Crystal record: ScV2N3 (Immm)

This crystal was modelled from ScTi2N3 (Immm) by replacing Ti by V.

How was it computed?
We optimised the atoms and lattice with plane-wave r2SCAN in our DFT code, keeping the symmetry. For comparison we relaxed it with PBEsol (our DFT code).

Computing times, on virtual CPUs of a shared AMD EPYC server
Method | k-points | One run
r2SCAN (our DFT code) | 12×12×12 | 75 s on 1 CPU
PBEsol (our DFT code) | 12×12×12 | 41 s on 1 CPU
rSCAN (VASP) | 12×12×12 | not given
HSE06 (our DFT code) | 10×10×10 | 44 s on 6 CPUs
RPA@r2SCAN (VASP) | n/a | not given
PBEsol+DMFT (w2dynamics) | 12×12×12 | not given
One run is the wall time to compute the 6-atom cell from scratch, at fixed geometry with those k-points, plus any analysis of its bands, orbitals and charges, which differs between methods. The RPA's time for a cell covers about twenty starts of its program, on the primitive cell and several k-meshes, which count as one run. DMFT's k-points and times are for primitive cells, which can have fewer atoms, and one run covers its bands and all the iterations of its loop.

A machine-learned potential finds that this structure, once disturbed, distorts and gains at least 13 meV per atom. The plasma energy is the unscreened one, from the bands' slopes on the Fermi surface, which was sampled on a fine grid of its own, and not on the k-mesh. It is not the plasmon's energy, which is shifted by transitions between bands. Among metals that have been measured, Drude fits to optical data mostly come within 10% of such values for simple and noble metals. They are up to about 40% lower for transition metals and their compounds, and lower still for strongly correlated ones. The mean over directions is a root mean square. The product ρλ of resistivity and mean free path follows from the Fermi surface alone, which was sampled on a fine grid of its own, and not on the k-mesh. It assumes one mean free path λ for all electrons, and gives neither ρ nor λ by itself. The smaller it is, the less resistivity a thin film's or wire's surfaces add. As a guide to real films it is rough: among metals that have been measured, fits to resistivity against thickness match it for some, and are larger for most, at times tenfold. The mean over directions is a harmonic one.

Where are the atoms?
The crystal is orthorhombic (Immm). Its primitive cell in POSCAR format:
ScV2N3
1.0
-2.9593 0 0
0 4.2217 0
1.4796 -2.1108 -4.5192
N Sc V
3 1 2
Direct
0 0.5 0
0.3263 0.8263 0.6526
0.6737 0.1737 0.3474
0 0 0
0.6723 0.6723 0.3445
0.3277 0.3277 0.6555

What does the calculation predict?
Property | Method and value
Formation energy (eV/atom) | r2SCAN gives −1.457, PBEsol gives −1.436
Volume per atom (Å³) | r2SCAN gives 9.41, PBEsol gives 9.21
Drude plasma energy (mean over directions), in eV | r2SCAN gives 4.79, PBEsol gives 4.90
Resistivity times mean free path, ρλ (mean over directions), in 10⁻¹⁶ Ω m² | r2SCAN gives 8.30, PBEsol gives 8.07

It has no band gap in r2SCAN, and the states at the Fermi level are mainly V d. It has none in HSE06 either. Dynamical mean-field theory (PBEsol+DMFT in w2dynamics; U = 5.8 eV and J = 0.64 eV on V d; a static U of 6 eV on N p) describes the paramagnet at 600 K. Such results depend on U and J, and some true Mott insulators stay metals. The paramagnet is a Fermi liquid. It has a mass enhancement of 1.7 and no large unscreened d moment.

What is known of its stability?
At 0 K, PBEsol finds it unstable against strain, though PBEsol in the program VASP finds no imaginary vibration at the zone centre. The RPA's numerical error is about 5 meV per atom in a crystal with a clear gap and 15 in one without, or at times three times that, so it doesn't resolve smaller differences. In RPA@r2SCAN (VASP), at the r2SCAN geometry, this crystal's formation energy from the elements is −1.351 eV/atom.